Relaxed structures: Ta4N5

Biaxial strain was applied to Ta4N5 in the (110) plane. Positive strain is tensile. The atoms and the rest of the lattice relaxed, so that the only stress is the imposed one.

Ta4N5 (I4/m), -2% biaxial strain in the (110) plane, relaxed in PBEsol (VASP):
{"group": "C2/m", "cell": {"a": 9.461, "b": 4.177, "c": 6.772, "beta": 133.74}, "sites": [["N", "2b", 0, 0.5, 0], ["N", "4i", 0.0931, 0, 0.4003], ["N", "4i", 0.1957, 0.5, 0.7853], ["Ta", "4i", 0.1024, 0.5, 0.3851], ["Ta", "4i", 0.2148, 0, 0.8216]]}

Ta4N5 (I4/m), -1% biaxial strain in the (110) plane, relaxed in PBEsol (VASP):
{"group": "C2/m", "cell": {"a": 9.558, "b": 4.22, "c": 6.798, "beta": 134.38}, "sites": [["N", "2b", 0, 0.5, 0], ["N", "4i", 0.0923, 0, 0.3988], ["N", "4i", 0.1948, 0.5, 0.7855], ["Ta", "4i", 0.1036, 0.5, 0.3873], ["Ta", "4i", 0.2152, 0, 0.8208]]}

Ta4N5 (I4/m), +1% biaxial strain in the (110) plane, relaxed in PBEsol (VASP):
{"group": "C2/m", "cell": {"a": 9.595, "b": 4.305, "c": 6.824, "beta": 134.4}, "sites": [["N", "2b", 0, 0.5, 0], ["N", "4i", 0.0925, 0, 0.3994], ["N", "4i", 0.1942, 0.5, 0.7853], ["Ta", "4i", 0.104, 0.5, 0.3883], ["Ta", "4i", 0.2148, 0, 0.8206]]}

Ta4N5 (I4/m), +2% biaxial strain in the (110) plane, relaxed in PBEsol (VASP):
{"group": "C2/m", "cell": {"a": 9.538, "b": 4.348, "c": 6.823, "beta": 133.82}, "sites": [["N", "2b", 0, 0.5, 0], ["N", "4i", 0.0933, 0, 0.401], ["N", "4i", 0.1942, 0.5, 0.7847], ["Ta", "4i", 0.1034, 0.5, 0.3873], ["Ta", "4i", 0.2141, 0, 0.8211]]}

Ta4N5 (I4/m), +2% biaxial strain in the (110) plane, other dimensions held, relaxed in PBEsol (VASP):
{"group": "C2/m", "cell": {"a": 9.654, "b": 4.348, "c": 6.895, "beta": 134.43}, "sites": [["N", "2b", 0, 0.5, 0], ["N", "4i", 0.0913, 0, 0.784], ["N", "4i", 0.1911, 0.5, 0.5978], ["Ta", "4i", 0.1063, 0.5, 0.821], ["Ta", "4i", 0.2168, 0, 0.613]]}
